Relaxed structures from a DFT study of Ni on Ge's site in GeSi (F-43m)

They can include metastable forms and reference structures, such as a clean host or a free molecule. Learned potentials proposed many of the starting structures, and made any amorphous part.

A periodic cell (Ge26NiSi27, charge -2), relaxed in r2SCAN:
54
Lattice="-8.3202 0 8.3202 0 8.3202 8.3202 -8.3202 8.3202 0" pbc="T T T"
Si -6.924 6.936 4.124
Si -9.689 9.714 4.133
Si -4.163 4.164 4.158
Ge -2.789 2.744 5.533
Ge -5.549 5.56 5.548
Ge -8.312 8.311 5.531
Ge -8.308 13.875 5.583
Si -6.928 4.148 6.931
Si -9.706 6.94 6.936
Si -4.123 6.936 6.923
Si -6.924 9.704 6.925
Si -9.725 12.458 6.917
Si -12.512 9.711 6.952
Ni -8.315 0.082 8.326
Ge -8.319 5.539 8.321
Ge -11.112 8.312 8.328
Ge -5.529 8.311 8.313
Ge -8.32 11.085 8.319
Ge -11.046 13.882 8.338
Ge -5.597 13.883 8.295
Ge -13.886 11.09 8.373
Si -9.47 15.295 9.485
Si -15.368 9.608 9.612
Si -9.711 4.149 9.711
Si -12.523 6.938 9.713
Si -6.931 6.94 9.708
Si -9.714 9.705 9.715
Si -4.127 9.71 9.689
Si -12.472 12.495 9.706
Si -6.919 12.463 9.721
Ge -10.994 16.627 10.999
Ge -11.1 5.559 11.086
Ge -8.327 8.311 11.109
Ge -13.902 8.385 11.062
Ge -16.591 11.098 11.082
Ge -11.104 11.095 11.11
Ge -5.535 11.063 11.102
Ge -13.853 13.879 11.105
Ge -8.341 13.876 11.056
Si -9.72 6.933 12.509
Si -12.478 9.675 12.484
Si -6.95 9.713 12.508
Si -15.252 12.496 12.488
Si -9.7 12.491 12.48
Si -12.477 15.288 12.484
Ge -11.056 8.381 13.899
Ge -13.85 11.097 13.858
Ge -8.367 11.088 13.888
Ge -11.101 13.874 13.861
Ge -13.965 16.627 13.962
Si -12.48 12.492 15.263
Si -9.586 9.596 15.356
Si -15.495 15.296 15.471
Ge -11.065 11.083 16.59

A periodic cell (Ge26NiSi27, charge -2, atomic moments summing to 1.2 μB), relaxed in r2SCAN:
54
Lattice="-8.3202 0 8.3202 0 8.3202 8.3202 -8.3202 8.3202 0" pbc="T T T"
Si -4.159 4.163 4.16
Si -6.926 6.927 4.154
Si -9.709 9.717 4.161
Ge -8.319 8.313 5.546
Ge -5.56 5.528 5.562
Ge -11.079 11.112 5.56
Si -6.938 4.107 6.937
Si -9.704 6.922 6.936
Si -4.152 6.927 6.929
Si -12.479 9.717 6.932
Si -6.935 9.714 6.937
Si -9.702 12.527 6.938
Ni -8.328 0.103 8.314
Ge -8.319 5.512 8.32
Ge -11.093 8.314 8.322
Ge -5.546 8.313 8.32
Ge -8.319 11.115 8.322
Ge -13.889 11.037 8.363
Ge -11.049 13.924 8.362
Si -15.318 9.518 9.647
Si -9.562 15.424 9.58
Si -9.702 4.107 9.702
Si -12.485 6.926 9.714
Si -6.936 6.922 9.705
Si -9.703 9.715 9.707
Si -4.158 9.717 9.707
Si -12.476 12.482 9.692
Si -6.937 12.53 9.704
Ge -11.076 5.527 11.079
Ge -13.857 8.335 11.103
Ge -8.32 8.313 11.096
Ge -16.596 11.037 11.072
Ge -11.097 11.097 11.101
Ge -5.56 11.111 11.079
Ge -13.862 13.85 11.099
Ge -8.364 13.923 11.055
Ge -11.067 16.633 11.069
Si -9.712 6.927 12.489
Si -12.479 9.696 12.482
Si -6.932 9.719 12.482
Si -15.27 12.482 12.485
Si -9.687 12.485 12.475
Si -12.48 15.259 12.482
Ge -11.101 8.337 13.859
Ge -8.369 11.045 13.883
Ge -13.861 11.097 13.864
Ge -11.098 13.849 13.863
Ge -16.597 13.923 13.91
Ge -13.892 16.634 13.894
Si -9.646 9.543 15.307
Si -12.486 12.485 15.273
Si -15.385 15.425 15.396
Ge -11.075 11.044 16.592
Ge -13.907 13.924 16.598

A periodic cell (Ge26NiSi27), relaxed in r2SCAN:
54
Lattice="-8.3202 0 8.3202 0 8.3202 8.3202 -8.3202 8.3202 0" pbc="T T T"
Ge -2.759 5.482 2.747
Ge -8.348 5.616 2.733
Ge -2.774 0.047 2.752
Ge -5.486 8.28 2.836
Ge -8.296 11.02 2.755
Si -4.169 4.136 4.152
Si -6.925 6.904 4.181
Si -9.708 9.7 4.181
Ge -5.571 0.047 5.546
Ge -2.84 8.288 5.481
Ge -5.563 11.095 5.547
Ge -2.766 2.793 5.556
Ge -5.573 5.482 5.563
Ge -8.321 8.297 5.555
Si -6.962 4.071 6.939
Si -9.705 6.905 6.936
Si -4.193 6.91 6.911
Si -12.462 9.698 6.934
Si -6.952 9.709 6.934
Si -9.709 12.517 6.932
Ni -8.332 0.181 8.31
Ge -8.329 5.492 8.313
Ge -13.914 5.619 8.296
Ge -2.74 5.621 8.323
Ge -11.087 8.296 8.321
Ge -5.571 8.3 8.303
Ge -13.894 11.015 8.34
Ge -2.774 11.03 8.271
Ge -8.328 11.117 8.314
Si -9.582 15.437 9.588
Si -9.699 4.07 9.682
Si -12.461 6.904 9.716
Si -6.955 6.909 9.687
Si -15.257 9.439 9.72
Si -9.708 9.709 9.69
Si -4.195 9.706 9.684
Si -12.484 12.476 9.699
Si -6.948 12.524 9.694
Ge -5.558 5.54 11.084
Ge -8.338 8.3 11.07
Ge -11.096 11.095 11.078
Ge -5.574 11.114 11.066
Si -9.731 6.909 12.448
Si -6.956 9.708 12.444
Si -12.486 9.724 12.476
Si -15.263 12.48 12.483
Si -9.715 12.487 12.457
Si -12.492 15.24 12.469
Ge -8.316 5.619 13.898
Ge -8.374 11.033 13.862
Ge -11.107 13.862 13.855
Si -9.719 9.481 15.228
Si -12.501 12.485 15.247
Si -15.381 15.437 15.373

A periodic cell (Ge26NiSi27, atomic moments summing to 1.2 μB), relaxed in r2SCAN:
54
Lattice="-8.3202 0 8.3202 0 8.3202 8.3202 -8.3202 8.3202 0" pbc="T T T"
Ge -2.742 0.018 2.748
Ge -5.54 2.78 2.772
Ge -8.321 5.561 2.766
Si -4.16 4.17 4.158
Si -6.929 6.944 4.153
Si -9.703 9.713 4.164
Ge -2.783 2.778 5.544
Ge -5.538 5.565 5.545
Ge -8.319 8.32 5.548
Ge -5.579 0.019 5.572
Ge -8.32 2.762 5.569
Ge -11.089 5.544 5.551
Si -6.928 4.166 6.929
Si -9.706 6.937 6.938
Si -4.14 6.944 6.929
Si -12.486 9.709 6.94
Si -6.93 9.705 6.936
Si -9.709 12.474 6.93
Ge -11.066 2.757 8.316
Ge -5.569 2.765 8.323
Ge -8.319 5.548 8.321
Ge -11.099 8.319 8.323
Ge -5.538 8.317 8.317
Ge -8.32 11.092 8.32
Ge -11.074 13.883 8.32
Ni -8.314 16.624 8.328
Si -15.359 9.617 9.617
Si -9.607 15.295 9.622
Si -9.712 4.165 9.71
Si -12.502 6.947 9.708
Si -6.932 6.938 9.704
Si -9.709 9.706 9.707
Si -4.154 9.71 9.701
Si -12.483 12.471 9.715
Si -6.934 12.479 9.709
Ge -8.321 2.769 11.078
Ge -5.548 5.548 11.092
Ge -11.105 5.565 11.089
Ge -8.321 8.32 11.093
Ge -13.898 8.359 11.07
Ge -11.094 11.091 11.1
Si -9.714 6.942 12.484
Si -12.478 9.693 12.483
Si -6.937 9.715 12.476
Si -15.248 12.472 12.477
Si -9.705 12.469 12.49
Si -12.478 15.238 12.483
Ge -8.325 5.561 13.874
Ge -11.059 8.357 13.894
Ge -13.863 11.091 13.865
Si -12.473 12.47 15.252
Si -15.358 15.297 15.337
Si -9.591 9.605 15.354
Ge -13.889 13.885 16.635

A periodic cell (Ge26NiSi27, charge -4), relaxed in r2SCAN:
54
Lattice="-8.3202 0 8.3202 0 8.3202 8.3202 -8.3202 8.3202 0" pbc="T T T"
Ge -5.559 2.812 2.762
Si -6.936 6.953 4.113
Si -9.718 9.733 4.144
Si -4.155 4.201 4.165
Ge -8.319 8.329 5.534
Ge -5.551 5.592 5.556
Ge -11.071 11.133 5.568
Si -6.913 4.143 6.926
Si -9.7 6.934 6.936
Si -4.109 6.948 6.947
Si -12.492 9.733 6.925
Si -6.923 9.723 6.936
Si -9.692 12.559 6.949
Ge -8.311 5.526 8.329
Ge -11.098 8.329 8.322
Ge -5.525 8.327 8.333
Ge -8.313 11.124 8.326
Ni -8.305 16.592 8.339
Ge -13.903 11.047 8.378
Ge -11.046 13.918 8.412
Si -15.432 9.551 9.524
Si -9.582 15.441 9.59
Si -9.714 4.143 9.727
Si -6.921 6.934 9.721
Si -12.521 6.953 9.704
Si -9.7 9.723 9.72
Si -4.133 9.733 9.729
Si -12.482 12.469 9.685
Si -6.937 12.561 9.702
Ge -13.926 8.405 11.031
Ge -8.4 13.924 11.049
Ge -11.081 5.592 11.091
Ge -8.305 8.328 11.12
Ge -16.582 11.044 11.054
Ge -11.102 11.094 11.128
Ge -13.858 13.833 11.106
Ge -11.075 16.589 11.086
Si -9.693 6.949 12.535
Si -12.467 9.649 12.492
Si -6.908 9.733 12.513
Si -15.282 12.469 12.479
Si -9.655 12.468 12.502
Si -12.471 15.248 12.491
Ge -11.016 8.398 13.947
Ge -8.365 11.037 13.928
Ge -13.834 11.094 13.854
Ge -11.083 13.829 13.875
Ge -16.549 13.921 13.921
Ge -13.872 16.589 13.891
Si -12.459 12.468 15.301
Si -15.37 15.444 15.385
Si -9.499 9.531 15.464
Ge -11.036 11.038 16.595
Ge -13.907 13.923 16.561

A periodic cell (Ge26NiSi27, charge -3, atomic moments summing to 0.6 μB), relaxed in r2SCAN:
54
Lattice="-8.3202 0 8.3202 0 8.3202 8.3202 -8.3202 8.3202 0" pbc="T T T"
Ge -5.543 2.777 2.776
Si -6.927 6.948 4.124
Si -9.7 9.728 4.138
Si -4.157 4.184 4.164
Ge -8.314 8.325 5.535
Ge -11.087 5.534 5.553
Ge -5.546 5.578 5.554
Ge -11.091 11.097 5.551
Si -6.916 4.152 6.932
Si -9.699 6.942 6.941
Si -4.113 6.945 6.938
Si -12.503 9.726 6.943
Si -6.921 9.715 6.937
Si -9.707 12.508 6.934
Ni -8.306 0.043 8.334
Ge -8.311 5.537 8.329
Ge -11.103 8.325 8.328
Ge -5.521 8.322 8.328
Ge -8.313 11.107 8.326
Ge -13.89 11.077 8.38
Ge -11.042 13.902 8.375
Si -9.523 15.369 9.54
Si -15.387 9.594 9.581
Si -9.709 4.152 9.723
Si -12.518 6.95 9.713
Si -6.922 6.941 9.719
Si -9.702 9.716 9.72
Si -4.124 9.724 9.714
Si -12.47 12.487 9.7
Si -6.923 12.513 9.716
Ge -11.03 16.606 11.046
Ge -11.088 5.578 11.093
Ge -8.312 8.322 11.12
Ge -13.909 8.397 11.054
Ge -16.583 11.079 11.073
Ge -11.096 11.097 11.121
Ge -13.85 13.86 11.111
Ge -8.364 13.902 11.056
Si -9.703 6.943 12.526
Si -12.47 9.67 12.491
Si -6.925 9.724 12.514
Si -15.262 12.487 12.49
Si -9.673 12.483 12.494
Si -12.468 15.276 12.493
Ge -11.036 8.391 13.922
Ge -13.84 11.097 13.864
Ge -8.36 11.067 13.909
Ge -16.587 13.899 13.916
Ge -13.915 16.606 13.93
Si -12.467 12.484 15.287
Si -9.549 9.576 15.404
Si -15.428 15.369 15.431
Ge -11.048 11.066 16.598
Ge -13.907 13.905 16.594

A periodic cell (Ge26NiSi27, charge -1, atomic moments summing to 0.6 μB), relaxed in r2SCAN:
54
Lattice="-8.3202 0 8.3202 0 8.3202 8.3202 -8.3202 8.3202 0" pbc="T T T"
Ge -2.717 0.022 2.719
Ge -2.762 5.521 2.761
Si -4.16 4.152 4.16
Si -6.918 6.922 4.16
Si -9.692 9.711 4.163
Ge -8.309 8.309 5.549
Ge -11.092 11.091 5.55
Ge -5.603 0.023 5.601
Ge -5.556 5.521 5.561
Si -6.942 4.11 6.94
Si -9.7 6.926 6.94
Si -4.155 6.925 6.921
Si -12.481 9.709 6.949
Si -6.93 9.711 6.935
Si -9.71 12.49 6.93
Ni -8.326 0.15 8.315
Ge -8.32 5.518 8.32
Ge -11.093 8.308 8.329
Ge -5.545 8.308 8.314
Ge -8.317 11.104 8.323
Ge -11.046 13.917 8.334
Ge -13.883 11.057 8.362
Si -9.517 15.374 9.542
Si -9.7 4.11 9.699
Si -12.484 6.923 9.72
Si -6.939 6.926 9.701
Si -15.299 9.53 9.679
Si -9.706 9.711 9.708
Si -4.155 9.712 9.69
Si -12.471 12.492 9.704
Si -6.927 12.496 9.714
Ge -13.846 8.332 11.117
Ge -8.327 8.309 11.094
Ge -16.598 11.062 11.085
Ge -11.095 11.101 11.097
Ge -5.548 11.09 11.09
Ge -13.86 13.873 11.099
Ge -8.338 13.912 11.058
Si -9.72 6.924 12.481
Si -12.479 9.707 12.481
Si -6.949 9.714 12.481
Si -15.255 12.494 12.491
Si -9.702 12.496 12.469
Si -12.479 15.268 12.482
Ge -11.112 8.335 13.845
Ge -13.862 11.102 13.866
Ge -8.369 11.068 13.873
Ge -16.627 13.913 13.907
Ge -11.098 13.871 13.863
Si -9.666 9.554 15.278
Si -12.489 12.496 15.26
Si -15.432 15.374 15.431
Ge -11.08 11.063 16.591
Ge -13.911 13.916 16.622

A periodic cell (Ge26NiSi27, charge -1, atomic moments summing to 1.8 μB), relaxed in r2SCAN:
54
Lattice="-8.3202 0 8.3202 0 8.3202 8.3202 -8.3202 8.3202 0" pbc="T T T"
Ge -2.774 0.002 2.773
Ge -5.555 2.801 2.766
Si -6.937 6.949 4.143
Si -4.162 4.186 4.157
Si -9.715 9.72 4.163
Ge -5.546 0.001 5.547
Ge -2.77 2.801 5.549
Ge -5.548 5.572 5.545
Ge -8.323 8.323 5.546
Si -6.925 4.162 6.925
Si -9.706 6.933 6.934
Si -4.144 6.947 6.935
Si -12.476 9.72 6.925
Si -6.933 9.713 6.935
Si -9.701 12.509 6.938
Ge -8.318 5.538 8.321
Ge -11.096 8.322 8.317
Ge -5.543 8.322 8.324
Ge -13.895 11.064 8.322
Ge -8.321 11.103 8.32
Ge -11.08 13.889 8.342
Ni -8.314 16.563 8.33
Si -15.381 9.601 9.581
Si -9.715 4.162 9.713
Si -12.499 6.948 9.702
Si -6.931 6.933 9.708
Si -9.706 9.712 9.707
Si -4.162 9.721 9.715
Si -12.488 12.462 9.703
Si -6.941 12.513 9.7
Si -9.652 15.342 9.653
Ge -11.096 5.572 11.091
Ge -8.317 8.322 11.096
Ge -13.905 8.358 11.055
Ge -16.638 11.064 11.064
Ge -11.097 11.086 11.104
Ge -13.869 13.848 11.093
Ge -8.348 13.89 11.081
Si -9.706 6.947 12.495
Si -12.477 9.683 12.483
Si -6.925 9.72 12.478
Si -15.26 12.461 12.471
Si -9.694 12.461 12.495
Si -12.478 15.234 12.482
Ge -11.05 8.357 13.91
Ge -13.857 11.086 13.862
Ge -8.324 11.058 13.902
Ge -11.089 13.846 13.872
Ge -16.617 13.889 13.877
Si -12.467 12.46 15.266
Si -15.315 15.345 15.306
Si -9.566 9.586 15.39
Ge -11.058 11.057 16.636
Ge -13.884 13.892 16.612

A periodic cell (Ge63NiSi64, charge -2), relaxed in r2SCAN:
128
Lattice="-11.0936 0 11.0936 0 11.0936 11.0936 -11.0936 11.0936 0" pbc="T T T"
Si -9.695 9.712 4.122
Si -12.457 12.491 4.121
Si -4.158 4.161 4.155
Si -6.938 6.933 4.157
Ge -2.768 2.758 5.528
Ge -5.548 5.548 5.545
Ge -8.328 8.33 5.538
Ge -11.086 11.09 5.52
Si -6.939 4.161 6.935
Si -9.707 6.935 6.928
Si -4.16 6.934 6.934
Si -12.476 9.718 6.921
Si -6.924 9.707 6.924
Si -15.26 12.483 6.931
Si -9.708 12.479 6.921
Si -12.482 15.245 6.919
Ge -5.574 2.756 8.328
Ge -8.329 5.544 8.328
Ge -13.873 5.561 8.315
Ge -11.095 8.326 8.315
Ge -5.535 8.331 8.328
Ge -13.872 11.091 8.317
Ge -8.313 11.097 8.312
Ge -11.091 13.865 8.316
Ge -13.878 16.613 8.312
Ge -11.09 19.422 8.353
Si -9.711 4.139 9.71
Si -12.478 6.94 9.71
Si -6.928 6.936 9.704
Si -15.269 9.718 9.712
Si -9.703 9.712 9.702
Si -4.118 9.714 9.694
Si -18.076 12.487 9.733
Si -12.484 12.481 9.704
Si -6.921 12.478 9.706
Si -15.271 15.243 9.705
Si -9.709 15.258 9.707
Si -12.501 18.01 9.686
Ni -11.091 0.103 11.095
Ge -11.094 5.539 11.093
Ge -13.874 8.326 11.093
Ge -8.315 8.326 11.094
Ge -16.67 11.091 11.101
Ge -11.095 11.093 11.093
Ge -5.519 11.09 11.085
Ge -13.874 13.864 11.096
Ge -8.316 13.865 11.089
Ge -16.633 16.648 11.101
Ge -11.095 16.649 11.093
Ge -13.813 19.436 11.102
Ge -8.378 19.439 11.078
Ge -19.448 13.859 11.152
Si -12.226 20.84 12.25
Si -20.908 12.39 12.403
Si -12.478 4.139 12.475
Si -15.263 6.937 12.481
Si -9.71 6.939 12.476
Si -18.075 9.716 12.489
Si -12.486 9.712 12.484
Si -6.92 9.718 12.473
Si -15.268 12.478 12.479
Si -9.706 12.481 12.481
Si -4.114 12.486 12.454
Si -6.919 15.245 12.48
Si -18.033 15.265 12.479
Si -12.481 15.258 12.477
Si -15.234 18.047 12.466
Si -9.69 18.015 12.497
Ge -13.734 22.175 13.74
Ge -19.441 11.158 13.846
Ge -22.135 13.873 13.85
Ge -11.103 19.425 13.829
Ge -13.861 5.544 13.856
Ge -8.312 5.565 13.874
Ge -16.659 8.332 13.855
Ge -11.093 8.325 13.87
Ge -13.877 11.096 13.874
Ge -8.318 11.09 13.868
Ge -5.524 13.85 13.856
Ge -16.649 13.873 13.871
Ge -11.099 13.865 13.87
Ge -13.868 16.65 13.867
Ge -8.315 16.616 13.871
Ge -16.621 19.425 13.862
Si -12.468 18.04 15.241
Si -15.196 20.825 15.199
Si -12.483 6.935 15.255
Si -15.268 9.707 15.259
Si -9.714 9.718 15.265
Si -18.029 12.472 15.252
Si -12.482 12.478 15.264
Si -6.93 12.483 15.253
Si -9.708 15.246 15.265
Si -20.8 15.27 15.254
Si -15.253 15.257 15.252
Si -18.019 18.051 15.258
Ge -13.864 8.329 16.644
Ge -16.641 11.115 16.64
Ge -5.548 11.09 16.64
Ge -19.409 13.873 16.634
Ge -13.872 13.873 16.648
Ge -22.181 16.648 16.647
Ge -16.64 16.649 16.641
Ge -11.102 16.647 16.633
Ge -13.863 19.421 16.626
Ge -8.325 8.33 16.655
Ge -11.103 11.09 16.665
Ge -8.328 13.852 16.656
Si -15.251 12.471 18.029
Si -18.028 15.257 18.029
Si -12.479 15.267 18.028
Si -20.813 18.04 18.038
Si -15.26 18.048 18.025
Si -12.496 9.71 18.059
Si -9.731 12.49 18.064
Si -18.085 20.825 18.082
Ge -13.841 11.154 19.433
Ge -16.631 13.872 19.41
Ge -11.147 13.867 19.433
Ge -19.413 16.65 19.413
Ge -16.66 19.423 19.419
Ge -19.548 22.175 19.54
Si -15.247 15.262 20.804
Si -18.047 18.047 20.815
Si -12.372 12.382 20.881
Si -21.061 20.839 21.024
Ge -13.831 13.854 22.129
Ge -16.649 16.647 22.177

A periodic cell (Ge63NiSi64), relaxed in r2SCAN:
128
Lattice="-11.0936 0 11.0936 0 11.0936 11.0936 -11.0936 11.0936 0" pbc="T T T"
Ge -2.735 0.033 2.737
Ge -11.098 8.399 2.726
Ge -11.065 13.796 2.743
Ge -2.758 5.507 2.758
Ge -8.327 5.562 2.766
Ge -5.53 8.302 2.776
Ge -8.247 11.083 2.849
Si -4.159 4.149 4.159
Si -6.932 6.928 4.162
Si -9.688 9.698 4.178
Si -12.473 12.483 4.173
Ge -5.548 0.02 5.546
Ge -5.547 5.538 5.546
Ge -13.868 8.33 5.543
Ge -2.775 8.301 5.53
Ge -5.547 11.088 5.547
Ge -8.317 8.301 5.566
Ge -11.084 11.089 5.555
Ge -13.864 13.872 5.558
Ge -11.09 16.646 5.555
Si -6.935 4.149 6.935
Si -9.709 6.911 6.945
Si -4.162 6.927 6.931
Si -12.475 9.703 6.937
Si -6.937 9.705 6.939
Si -15.245 12.474 6.943
Si -9.706 12.487 6.939
Si -12.479 15.263 6.94
Ge -2.844 11.091 8.248
Ge -8.336 5.507 8.335
Ge -2.767 5.562 8.328
Ge -16.645 8.331 8.32
Ge -11.093 8.308 8.324
Ge -5.562 8.302 8.32
Ge -13.859 11.086 8.329
Ge -8.324 11.094 8.325
Ge -16.633 13.87 8.323
Ge -11.091 13.877 8.327
Ge -8.361 0.034 8.356
Si -9.728 4.098 9.721
Si -12.479 6.918 9.709
Si -6.946 6.912 9.708
Si -15.251 9.704 9.713
Si -9.71 9.7 9.708
Si -4.174 9.704 9.689
Si -18.018 12.48 9.715
Si -12.478 12.487 9.709
Si -6.939 12.487 9.707
Si -15.249 15.261 9.708
Si -9.708 15.274 9.708
Si -12.479 18.058 9.708
Ni -11.098 0.205 11.09
Ge -11.095 5.52 11.093
Ge -13.864 8.308 11.094
Ge -8.326 8.308 11.093
Ge -19.468 8.404 11.09
Ge -2.713 8.411 11.093
Ge -16.634 11.089 11.103
Ge -11.094 11.093 11.093
Ge -5.554 11.09 11.086
Ge -19.454 13.789 11.12
Ge -2.744 13.801 11.057
Ge -13.862 13.877 11.096
Ge -8.326 13.877 11.091
Ge -16.633 16.645 11.097
Ge -11.092 16.667 11.095
Si -12.328 20.985 12.353
Si -12.464 4.097 12.462
Si -15.242 6.911 12.479
Si -9.71 6.916 12.477
Si -18.012 9.7 12.498
Si -12.48 9.7 12.477
Si -6.938 9.703 12.473
Si -20.794 12.247 12.501
Si -15.25 12.487 12.481
Si -9.71 12.486 12.477
Si -4.167 12.483 12.469
Si -18.042 15.23 12.482
Si -12.48 15.274 12.478
Si -6.939 15.264 12.478
Si -15.227 18.07 12.47
Si -9.707 18.06 12.481
Ge -11.095 8.308 13.861
Ge -5.543 8.33 13.865
Ge -13.864 11.094 13.862
Ge -8.329 11.085 13.858
Ge -16.633 13.875 13.872
Ge -11.097 13.878 13.86
Ge -5.555 13.872 13.862
Ge -19.412 16.631 13.869
Ge -13.862 16.673 13.861
Si -12.478 6.911 15.241
Si -15.25 9.705 15.25
Si -9.714 9.703 15.248
Si -12.481 12.487 15.247
Si -6.944 12.476 15.242
Si -20.797 15.235 15.245
Si -15.248 15.276 15.248
Si -9.709 15.264 15.247
Si -12.471 18.067 15.232
Si -15.234 20.805 15.234
Si -17.994 12.493 15.287
Si -18.031 18.032 15.251
Ge -8.322 8.33 16.645
Ge -11.102 11.09 16.633
Ge -19.407 13.874 16.649
Ge -13.874 13.874 16.63
Ge -8.324 13.872 16.63
Ge -11.1 16.648 16.631
Ge -16.642 16.654 16.639
Si -12.5 9.703 18.011
Si -15.286 12.492 17.993
Si -9.718 12.486 18.015
Si -12.485 15.242 18.028
Si -18.032 15.276 18.034
Si -15.254 18.031 18.028
Si -18.048 20.806 18.046
Si -20.811 18.068 18.052
Ge -11.132 13.808 19.433
Ge -16.649 13.874 19.408
Ge -13.871 16.633 19.41
Ge -19.42 16.673 19.419
Ge -11.094 8.406 19.468
Si -12.489 12.275 20.776
Si -15.247 15.237 20.797
Si -18.051 18.068 20.809
Si -20.939 20.986 20.942
Ge -16.649 16.647 22.181

A periodic cell (Ge63NiSi64, charge -1, atomic moments summing to 0.6 μB), relaxed in r2SCAN:
128
Lattice="-11.0936 0 11.0936 0 11.0936 11.0936 -11.0936 11.0936 0" pbc="T T T"
Ge -2.684 0.012 2.688
Ge -2.762 5.522 2.761
Ge -5.543 8.316 2.771
Si -12.464 12.486 4.149
Si -4.159 4.153 4.158
Si -6.935 6.931 4.159
Si -9.69 9.702 4.152
Ge -5.548 0.007 5.546
Ge -5.548 5.543 5.546
Ge -13.866 8.33 5.537
Ge -2.773 8.315 5.54
Ge -11.083 11.087 5.538
Ge -13.863 13.86 5.543
Ge -8.321 8.314 5.555
Si -6.936 4.153 6.934
Si -9.707 6.921 6.938
Si -4.161 6.93 6.933
Si -12.475 9.71 6.929
Si -6.93 9.708 6.932
Si -15.252 12.477 6.937
Si -9.708 12.481 6.932
Si -12.48 15.252 6.929
Ge -8.332 5.521 8.332
Ge -16.652 8.331 8.323
Ge -11.093 8.316 8.32
Ge -5.549 8.316 8.323
Ge -13.866 11.087 8.323
Ge -8.32 11.093 8.319
Ge -16.648 13.858 8.326
Ge -11.091 13.87 8.322
Ge -13.87 16.631 8.319
Ge -8.41 0.011 8.405
Si -9.721 4.114 9.716
Si -12.477 6.929 9.71
Si -6.939 6.923 9.706
Si -15.259 9.71 9.714
Si -9.707 9.706 9.707
Si -4.146 9.707 9.691
Si -18.045 12.482 9.725
Si -12.481 12.483 9.706
Si -6.932 12.482 9.707
Si -15.26 15.251 9.707
Si -9.708 15.267 9.707
Si -12.491 18.032 9.696
Ni -11.1 0.168 11.088
Ge -11.094 5.527 11.093
Ge -13.868 8.316 11.094
Ge -8.32 8.317 11.093
Ge -16.652 11.087 11.105
Ge -11.094 11.094 11.093
Ge -5.537 11.088 11.082
Ge -19.446 13.824 11.136
Ge -13.867 13.87 11.096
Ge -8.322 13.871 11.091
Ge -16.633 16.646 11.098
Ge -11.093 16.658 11.095
Ge -13.808 19.469 11.098
Si -12.275 20.913 12.3
Si -12.47 4.115 12.467
Si -15.251 6.922 12.481
Si -9.711 6.928 12.475
Si -18.042 9.703 12.496
Si -12.481 9.705 12.479
Si -6.929 9.711 12.473
Si -20.838 12.32 12.461
Si -15.257 12.481 12.479
Si -9.707 12.483 12.48
Si -4.142 12.483 12.46
Si -18.037 15.249 12.482
Si -12.481 15.266 12.478
Si -6.927 15.253 12.478
Si -9.697 18.035 12.491
Si -15.232 18.058 12.467
Ge -22.145 13.833 13.845
Ge -11.099 19.458 13.824
Ge -8.316 5.553 13.871
Ge -11.093 8.317 13.866
Ge -5.535 8.332 13.863
Ge -19.384 11.116 13.901
Ge -13.868 11.093 13.867
Ge -8.323 11.087 13.864
Ge -16.639 13.874 13.87
Ge -11.097 13.872 13.864
Ge -5.539 13.859 13.86
Ge -8.319 16.632 13.867
Ge -13.864 16.663 13.864
Si -12.481 6.923 15.248
Si -6.936 12.478 15.248
Si -20.799 15.253 15.249
Si -15.251 15.268 15.249
Si -12.468 18.055 15.236
Si -15.214 20.815 15.215
Si -15.258 9.708 15.255
Si -9.714 9.71 15.257
Si -18.012 12.486 15.27
Si -12.48 12.482 15.253
Si -9.709 15.254 15.258
Si -18.024 18.041 15.254
Ge -8.323 8.33 16.649
Ge -16.642 11.103 16.639
Ge -11.104 11.088 16.649
Ge -19.411 13.874 16.644
Ge -13.872 13.874 16.635
Ge -8.325 13.86 16.643
Ge -22.182 16.647 16.648
Ge -11.102 16.648 16.632
Ge -16.641 16.653 16.64
Si -12.498 9.705 18.035
Si -15.272 12.486 18.008
Si -9.726 12.487 18.04
Si -18.032 15.269 18.031
Si -12.485 15.257 18.025
Si -15.257 18.041 18.026
Si -20.813 18.056 18.045
Si -18.068 20.815 18.065
Ge -13.898 11.121 19.379
Ge -11.143 13.841 19.427
Ge -16.644 13.874 19.409
Ge -13.872 16.647 19.409
Ge -19.417 16.664 19.417
Ge -11.092 8.368 19.461
Si -12.449 12.341 20.813
Si -15.249 15.253 20.797
Si -18.048 18.058 20.813
Si -20.998 20.912 20.989
Ge -13.842 13.832 22.138
Ge -16.649 16.647 22.179
Ge -19.469 19.465 22.179
